Relaxed structures: TiMoSe2S2

In TiMoSe2S2, every S atom was replaced by O or Te. Each began in the structure of TiMoSe2S2, and the atoms and the lattice relaxed within its symmetry.

TiMoSe2S2 (P-6m2), relaxed in PBE+D3(BJ) (VASP):
{"group": "P-6m2", "cell": {"a": 3.274, "c": 12.3}, "sites": [["Mo", "1c", "1/3", "2/3", 0], ["S", "2i", "2/3", "1/3", 0.1239], ["Se", "2h", "1/3", "2/3", 0.3644], ["Ti", "1f", "2/3", "1/3", 0.5]]}

TiMoTe2Se2 (P-6m2), relaxed in PBE+D3(BJ) (VASP):
{"group": "P-6m2", "cell": {"a": 3.48, "c": 12.802}, "sites": [["Mo", "1c", "1/3", "2/3", 0], ["Se", "2h", "1/3", "2/3", 0.3752], ["Te", "2i", "2/3", "1/3", 0.1423], ["Ti", "1f", "2/3", "1/3", 0.5]]}
